Relaxed structures: La2PdCu3Zn4

In La2PdCu3Zn4, one Cu atom in 12 (5-fold site) was replaced by Co or Au. All runs used one cell of 40 atoms, in which the atoms and the lattice relaxed.

La2PdCu3Zn4 (P-4m2), relaxed in r2SCAN:
{"group": "P-4m2", "cell": {"a": 4.359, "c": 9.703}, "sites": [["Cu", "1b", 0.5, 0.5, 0], ["Cu", "2g", 0, 0.5, 0.6206], ["La", "2g", 0, 0.5, 0.2459], ["Pd", "1a", 0, 0, 0], ["Zn", "1c", 0.5, 0.5, 0.5], ["Zn", "1d", 0, 0, 0.5], ["Zn", "2g", 0, 0.5, 0.8712]]}

La2PdCu3Zn4 (P-4m2), relaxed in PBEsol:
{"group": "P-4m2", "cell": {"a": 4.291, "c": 9.729}, "sites": [["Cu", "1b", 0.5, 0.5, 0], ["Cu", "2g", 0, 0.5, 0.6226], ["La", "2g", 0, 0.5, 0.2464], ["Pd", "1a", 0, 0, 0], ["Zn", "1c", 0.5, 0.5, 0.5], ["Zn", "1d", 0, 0, 0.5], ["Zn", "2g", 0, 0.5, 0.8696]]}

La2PdCu3Zn4 (P-4m2), relaxed in HSE06 (doubtful: it relaxed to a cell whose proportions differ from the given one's by over 8%):
{"group": "P-4m2", "cell": {"a": 4.563, "c": 9.183}, "sites": [["Cu", "1b", 0.5, 0.5, 0], ["Cu", "2g", 0, 0.5, 0.6097], ["La", "2g", 0, 0.5, 0.2411], ["Pd", "1a", 0, 0, 0], ["Zn", "1c", 0.5, 0.5, 0.5], ["Zn", "1d", 0, 0, 0.5], ["Zn", "2g", 0, 0.5, 0.8752]]}

Co substituting for Cu (5-fold site) in La2PdCu3Zn4 (P-4m2), 1 in 12, relaxed in r2SCAN:
40
Lattice="0 8.5461 0 -8.5789 0 0 4.2895 4.2731 9.996" pbc="T T T"
Pd -4.289 0.177 0.013
Pd -4.289 4.096 0.013
Cu -6.611 6.41 0.019
Cu -1.968 6.41 0.019
Zn -6.442 4.274 1.296
Zn -2.137 4.274 1.296
Zn -6.442 8.546 1.296
Zn -2.137 8.546 1.296
La 0 2.137 2.331
La -4.289 6.41 2.351
La -4.289 2.137 2.61
La 0 6.41 2.63
Cu -6.433 4.272 3.758
Cu -2.146 4.272 3.758
Cu -6.433 8.547 3.758
Cu -2.146 8.547 3.758
Zn 0 4.077 5.011
Zn -4.289 4.421 5.003
Zn -6.283 6.41 5.012
Zn -2.295 6.41 5.012
Zn -4.289 8.398 5.003
Zn 0 8.743 5.011
Zn -1.953 10.683 5.013
Zn 1.953 10.683 5.013
Cu 0 6.41 6.001
Cu -4.289 10.683 6.002
Cu -4.289 6.41 6.468
Co 0 10.683 6.548
La -2.078 4.207 7.492
La 2.078 4.207 7.492
La -2.078 8.612 7.492
La 2.078 8.612 7.492
Zn 0 6.41 8.452
Zn -4.289 10.683 8.454
Zn -4.289 6.41 8.881
Zn 0 10.683 8.948
Cu -2.004 6.41 9.979
Cu 2.004 6.41 9.979
Pd -4.289 8.693 9.979
Pd -4.289 12.672 9.979

Co substituting for Cu (5-fold site) in La2PdCu3Zn4 (P-4m2), 1 in 12, relaxed in PBEsol:
40
Lattice="0 8.403 0 -8.4462 0 0 4.2231 4.2015 10.0256" pbc="T T T"
Pd -4.223 0.199 0.012
Pd -4.223 4.003 0.012
Cu -6.515 6.302 0.012
Cu -1.931 6.302 0.012
Zn -6.342 4.202 1.32
Zn -2.105 4.202 1.32
Zn -6.342 8.402 1.32
Zn -2.105 8.402 1.32
La 0 2.101 2.333
La -4.223 6.302 2.346
La -4.223 2.101 2.638
La 0 6.302 2.655
Cu -6.334 4.201 3.751
Cu -2.112 4.201 3.751
Cu -6.334 8.404 3.751
Cu -2.112 8.404 3.751
Zn 0 4.005 5.026
Zn -4.223 4.355 5.019
Zn -6.179 6.302 5.028
Zn -2.268 6.302 5.028
Zn -4.223 8.249 5.019
Zn 0 8.599 5.026
Zn -1.92 10.504 5.031
Zn 1.92 10.504 5.031
Cu 0 6.302 6.014
Cu -4.223 10.504 6.019
Cu -4.223 6.302 6.526
Co 0 10.504 6.603
La -2.043 4.133 7.509
La 2.043 4.133 7.509
La -2.043 8.471 7.509
La 2.043 8.471 7.509
Zn 0 6.302 8.43
Zn -4.223 10.504 8.436
Zn -4.223 6.302 8.919
Zn 0 10.504 8.995
Cu -1.968 6.302 10.003
Cu 1.968 6.302 10.003
Pd -4.223 8.566 10.009
Pd -4.223 12.441 10.009

Co substituting for Cu (5-fold site) in La2PdCu3Zn4 (P-4m2), 1 in 12, relaxed in HSE06:
40
Lattice="0 8.7495 0 -8.7731 0 0 4.3865 4.3747 9.8676" pbc="T T T"
Pd -4.387 0.181 0.013
Pd -4.387 4.194 0.013
Cu -6.773 6.562 0.033
Cu -2 6.562 0.033
Zn -6.59 4.375 1.261
Zn -2.183 4.375 1.261
Zn -6.59 8.749 1.261
Zn -2.183 8.749 1.261
La 0 2.187 2.276
La -4.387 6.562 2.317
La -4.387 2.187 2.525
La 0 6.562 2.556
Cu -6.579 4.375 3.733
Cu -2.194 4.375 3.733
Cu -6.579 8.749 3.733
Cu -2.194 8.749 3.733
Zn -4.387 4.517 4.947
Zn -4.387 8.607 4.947
Zn 0 4.165 4.952
Zn -6.432 6.562 4.959
Zn -2.341 6.562 4.959
Zn 0 8.959 4.952
Zn -1.991 10.937 4.951
Zn 1.991 10.937 4.951
Cu 0 6.562 5.879
Cu -4.387 10.937 5.882
Cu -4.387 6.562 6.367
Co 0 10.937 6.473
La -2.09 4.274 7.428
La 2.09 4.274 7.428
La -2.09 8.851 7.428
La 2.09 8.851 7.428
Zn 0 6.562 8.342
Zn -4.387 10.937 8.345
Zn -4.387 6.562 8.774
Zn 0 10.937 8.866
Cu -2.049 6.562 9.84
Cu 2.049 6.562 9.84
Pd -4.387 8.889 9.836
Pd -4.387 12.984 9.836

Au substituting for Cu (5-fold site) in La2PdCu3Zn4 (P-4m2), 1 in 12, relaxed in r2SCAN:
40
Lattice="0 8.6475 0 -8.6496 0 0 4.3248 4.3237 9.9349" pbc="T T T"
Pd -4.325 4.419 0.028
Cu -6.379 6.486 0.027
Cu -2.271 6.486 0.027
Pd -4.325 8.552 0.028
Zn -6.499 4.317 1.282
Zn -2.15 4.317 1.282
Zn -6.499 8.654 1.282
Zn -2.15 8.654 1.282
La -4.325 2.162 2.312
La 0 6.486 2.322
La 0 2.162 2.583
La -4.325 6.486 2.571
Cu -6.476 4.335 3.733
Cu -2.173 4.335 3.733
Cu -6.476 8.636 3.733
Cu -2.173 8.636 3.733
Zn -6.257 2.162 4.91
Zn -2.392 2.162 4.91
Zn 0 4.548 4.912
Zn 0 8.423 4.912
Zn -4.325 4.203 4.978
Zn -2.046 6.486 4.977
Zn 2.046 6.486 4.977
Zn -4.325 8.768 4.978
Cu -4.325 6.486 5.995
Au 0 10.809 6.018
Cu 0 6.486 6.408
Cu -4.325 10.809 6.422
La -2.157 4.316 7.49
La 2.157 4.316 7.49
La -2.157 8.655 7.49
La 2.157 8.655 7.49
Zn -4.325 6.486 8.423
Zn 0 10.809 8.588
Zn 0 6.486 8.831
Zn -4.325 10.809 8.853
Pd -4.325 4.473 9.923
Cu -2.309 6.486 9.924
Cu 2.309 6.486 9.924
Pd -4.325 8.498 9.923

Au substituting for Cu (5-fold site) in La2PdCu3Zn4 (P-4m2), 1 in 12, relaxed in PBEsol:
40
Lattice="0 8.5232 0 -8.5297 0 0 4.2648 4.2616 9.9323" pbc="T T T"
Pd -4.265 4.39 0.031
Cu -6.264 6.392 0.023
Cu -2.266 6.392 0.023
Pd -4.265 8.395 0.031
Zn -6.412 4.254 1.299
Zn -2.118 4.254 1.299
Zn -6.412 8.53 1.299
Zn -2.118 8.53 1.299
La -4.265 2.131 2.295
La 0 6.392 2.3
La 0 2.131 2.601
La -4.265 6.392 2.59
Cu -6.385 4.273 3.721
Cu -2.145 4.273 3.721
Cu -6.385 8.511 3.721
Cu -2.145 8.511 3.721
Zn -6.154 2.131 4.91
Zn -2.376 2.131 4.91
Zn 0 4.502 4.909
Zn 0 8.283 4.909
Zn -4.265 4.132 4.98
Zn -2.004 6.392 4.978
Zn 2.004 6.392 4.978
Zn -4.265 8.653 4.98
Cu -4.265 6.392 5.975
Au 0 10.654 5.98
Cu 0 6.392 6.456
Cu -4.265 10.654 6.464
La -2.126 4.255 7.488
La 2.126 4.255 7.488
La -2.126 8.53 7.488
La 2.126 8.53 7.488
Zn -4.265 6.392 8.371
Zn 0 10.654 8.513
Zn 0 6.392 8.86
Zn -4.265 10.654 8.874
Pd -4.265 4.435 9.915
Cu -2.291 6.392 9.92
Cu 2.291 6.392 9.92
Pd -4.265 8.35 9.915

Au substituting for Cu (5-fold site) in La2PdCu3Zn4 (P-4m2), 1 in 12, relaxed in HSE06 (doubtful: it relaxed to a cell whose proportions differ from the given one's by over 8%):
40
Lattice="0 9.1241 0 -9.1208 0 0 4.5604 4.562 9.2542" pbc="T T T"
Pd -4.56 0.034 0.028
Pd -4.56 4.528 0.028
Cu -6.855 6.843 0.058
Cu -2.266 6.843 0.058
Zn -6.852 4.549 1.15
Zn -2.269 4.549 1.15
Zn -6.852 9.137 1.15
Zn -2.269 9.137 1.15
La -4.56 2.281 2.184
La 0 2.281 2.2
La 0 6.843 2.227
La -4.56 6.843 2.286
Cu -6.826 4.58 3.592
Cu -2.295 4.58 3.592
Cu -6.826 9.106 3.592
Cu -2.295 9.106 3.592
Zn -6.749 2.281 4.548
Zn -2.372 2.281 4.548
Zn -4.56 4.518 4.643
Zn 0 4.638 4.563
Zn 0 9.048 4.563
Zn -4.56 9.168 4.643
Zn -2.252 6.843 4.661
Zn 2.252 6.843 4.661
Cu -4.56 6.843 5.597
Cu 0 6.843 5.677
Cu -4.56 11.405 5.725
Au 0 11.405 5.687
La -2.259 4.525 7.026
La 2.259 4.525 7.026
La -2.259 9.161 7.026
La 2.259 9.161 7.026
Zn -4.56 6.843 8.034
Zn 0 6.843 8.088
Zn -4.56 11.405 8.15
Zn 0 11.405 8.25
Pd -4.56 4.595 9.237
Cu -2.293 6.843 9.216
Cu 2.293 6.843 9.216
Pd -4.56 9.091 9.237
